Relaxed structures: MnSbS2Br

In MnSbS2Br, the spins of the Mn atoms were started parallel, alternating in sign from one plane of Mn to the next, or absent. The atoms, the lattice and the sizes of the moments relaxed in each state.

MnSbS2Br (C2/m), spins ferromagnetic, relaxed in PBEsol (VASP):
{"group": "C2/m", "cell": {"a": 12.401, "b": 3.811, "c": 9.295, "beta": 91.56}, "sites": [["Br", "4i", 0.1356, 0.5, 0.4331], ["Mn", "2a", 0, 0, 0], ["Mn", "2c", 0, 0, 0.5], ["S", "4i", 0.0727, 0, 0.7566], ["S", "4i", 0.1384, 0.5, 0.0538], ["Sb", "4i", 0.2138, 0.5, 0.8052]]}

MnSbS2Br (C2/m), spins alternating (001) planes, relaxed in PBEsol (VASP):
{"group": "C2/m", "cell": {"a": 12.364, "b": 3.812, "c": 9.207, "beta": 91.84}, "sites": [["Br", "4i", 0.1362, 0.5, 0.4345], ["Mn", "2a", 0, 0, 0], ["Mn", "2c", 0, 0, 0.5], ["S", "4i", 0.0711, 0, 0.7559], ["S", "4i", 0.1382, 0.5, 0.0544], ["Sb", "4i", 0.2134, 0.5, 0.8033]]}

MnSbS2Br (C2/m), no spin, relaxed in PBEsol (VASP):
{"group": "C2/m", "cell": {"a": 12.268, "b": 3.566, "c": 8.627, "beta": 92.31}, "sites": [["Br", "4i", 0.1276, 0.5, 0.451], ["Mn", "2a", 0, 0, 0], ["Mn", "2c", 0, 0, 0.5], ["S", "4i", 0.0576, 0, 0.7513], ["S", "4i", 0.1196, 0.5, 0.0462], ["Sb", "4i", 0.2128, 0.5, 0.789]]}
